Crystal record: HfTiSe3 (P21/m)

HfTiSe3 was modelled from ZrTiTe3 (P21/m) by replacing Zr by Hf, then replacing Te by Se.

The geometry is from PBEsol (VASP, 450 eV cutoff) under symmetry constraints. Single-point runs followed with TASK (VASP). Values from the machine-learned potential SevenNet-l3i5 follow a separate relaxation.

Computing times, on virtual CPUs of a shared AMD EPYC server
Method | k-points | One run
PBEsol (VASP) | 5×8×3 | 1.9 min on 2 CPUs
r2SCAN (VASP) | 5×8×3 | 4.7 min on 2 CPUs
TASK (VASP) | 5×8×3 | 19 min on 2 CPUs
HSE12 (VASP) | 3×5×2 | 9.3 min on 16 CPUs
HSE06 (VASP) | 3×5×2 | 5.7 min on 16 CPUs
SevenNet-l3i5 | n/a | under 1 s on 1 CPU
One run is the wall time to compute the 10-atom cell from scratch, at fixed geometry with those k-points, plus any analysis of its bands, orbitals and charges, which differs between methods.

TASK is a meta-GGA for band gaps, whose exchange depends strongly on the kinetic energy density, with LDA correlation. The density of states is a broadened average over interpolated bands, and can be 20% or more from the value at the Fermi level itself.

Monoclinic, P21/m (No. 11), with a = 6.402 Å, b = 3.570 Å, c = 9.281 Å, β = 104.0°
Ti 2e (0.375, 3/4, 0.359)
Hf 2e (0.766, 1/4, 0.000)
Se 2e (0.486, 1/4, 0.179), 2e (0.241, 1/4, 0.504), 2e (0.015, 1/4, 0.812)

Formation energy (eV/atom): PBEsol gives −1.263, SevenNet-l3i5 gives −1.240
Volume per atom (Å³): PBEsol gives 20.58, SevenNet-l3i5 gives 21.69
Bulk modulus (GPa): SevenNet-l3i5 gives 51
Density of states within 0.4 eV of E_F (states/eV per atom): PBEsol gives 0.60, TASK gives 0.52

It has no band gap in PBEsol, and the states at the Fermi level are mainly Ti d and Hf d.

At 0 K, SevenNet-l3i5 finds no imaginary vibration in a supercell of 80 atoms.